Relaxed structures: MoSSe

A second layer was laid on a sheet of MoSSe, in different stackings. The atoms and the in-plane lattice relaxed, and the threefold axis kept the layers from sliding.

A sheet of MoSSe, two layers, parallel, S over Se, relaxed in PBE+D3(BJ) (VASP):
6
Lattice="3.2139 0 0 -1.607 2.7834 0 0 0 23.1896" pbc="T T F"
S 0 0 6.56
Mo 1.607 0.928 8.094
Se 0 0 9.806
S 0 0 13.386
Mo 1.607 0.928 14.917
Se 0 0 16.63

A sheet of MoSSe, two layers, turned 180°, S over Mo, relaxed in PBE+D3(BJ) (VASP):
6
Lattice="3.2138 0 0 -1.6069 2.7832 0 0 0 22.4896" pbc="T T F"
S 0 0 6.512
Mo 1.607 0.928 8.046
Se 0 0 9.757
S 1.607 0.928 12.734
Mo 0 0 14.266
Se 1.607 0.928 15.978
